Relaxed structures: BaSrTi2O6

In BaSrTi2O6, one O atom in 18 (site 4 of 4) was replaced by N, P or As. All runs used one cell of 30 atoms, in which the atoms and the lattice relaxed.

N substituting for O (site 4 of 4) in BaSrTi2O6 (Pm), 1 in 18, spin-polarized, relaxed in PBEsol (Quantum ESPRESSO):
30
Lattice="3.9102 0 4.0221 0 7.8748 0 -7.8225 0 4.0241" pbc="T T T"
Sr -1.969 0 1.616
Ba -1.959 3.937 1.689
O -0.015 1.834 1.754
O -0.015 6.04 1.754
Ti -3.904 1.929 3.647
Ti -0.001 1.913 3.614
Ti -3.904 5.946 3.647
Ti -0.001 5.962 3.614
O -3.929 3.937 3.749
O 0 0 3.846
O -5.87 1.871 3.782
O -1.941 1.957 3.788
O 1.937 1.961 3.759
N -0.004 3.937 3.756
O -1.941 5.918 3.788
O 1.937 5.914 3.759
O -5.87 6.003 3.782
O -3.852 0 3.856
Sr -5.851 0 5.653
Sr -1.945 0 5.667
Ba -5.863 3.937 5.692
Ba -1.955 3.937 5.736
O -3.909 1.927 5.814
O 0.007 1.862 5.841
O -3.909 5.948 5.814
O 0.007 6.013 5.841
Ti -3.909 1.93 7.664
Ti -3.909 5.945 7.664
O -3.986 0 7.758
O -3.895 3.937 7.797

P substituting for O (site 4 of 4) in BaSrTi2O6 (Pm), 1 in 18, spin-polarized, relaxed in PBEsol (Quantum ESPRESSO):
30
Lattice="3.8969 0 4.1245 0 8.1097 0 -7.8087 0 4.1364" pbc="T T T"
Sr -2.029 0 1.644
Ba -1.95 4.055 1.74
O -0.027 1.687 1.806
O -0.027 6.422 1.806
Ti -0.004 1.752 3.612
Ti -0.004 6.358 3.612
Ti -3.877 1.98 3.715
Ti -3.877 6.13 3.715
O -3.833 4.055 3.849
O 1.94 1.842 3.856
O -1.943 1.887 3.864
O -5.864 2.023 3.933
P -0.003 4.055 3.853
O -5.864 6.087 3.933
O -1.943 6.223 3.864
O 1.94 6.268 3.856
O -3.941 0 3.973
O -0.053 0 4.203
Sr -5.785 0 5.652
Ba -5.774 4.055 5.738
Sr -2.001 0 5.831
O -3.888 2.001 6.008
Ba -2.036 4.055 6.003
O -3.888 6.108 6.008
O -0.015 1.918 6.063
O -0.015 6.192 6.063
Ti -3.924 1.945 7.833
Ti -3.924 6.164 7.833
O -3.814 0 7.867
O -3.983 4.055 8.046

As substituting for O (site 4 of 4) in BaSrTi2O6 (Pm), 1 in 18, spin-polarized, relaxed in PBEsol (Quantum ESPRESSO):
30
Lattice="3.8915 -0.0211 4.0074 -0.0121 8.5645 -0.0264 -7.7968 -0.0036 4.0183" pbc="T T T"
Sr -2.028 0.061 1.662
O -0.023 1.673 1.732
Ba -2.026 4.444 1.684
O -0.042 6.8 1.727
Ti -0.003 1.789 3.561
Ti -3.868 2.176 3.598
Ti -3.91 6.705 3.646
Ti -0.023 6.71 3.56
O -1.956 1.833 3.718
O 1.93 1.801 3.718
O -3.802 4.033 3.665
As -0.037 4.229 3.655
O -1.982 6.56 3.744
O -5.846 2.05 3.804
O -5.894 6.373 3.806
O 1.937 6.582 3.76
O -3.999 8.509 3.801
O -0.052 8.511 3.966
Ba -5.695 4.306 5.537
Sr -5.782 0.126 5.604
Sr -1.966 0.163 5.688
O -0.021 1.917 5.801
O -3.878 2.067 5.79
O -3.918 6.39 5.778
O -0.046 6.523 5.844
Ba -2.088 4.382 5.869
O -3.807 8.508 7.532
Ti -3.913 6.747 7.623
Ti -3.922 2.138 7.656
O -4.003 3.949 7.861
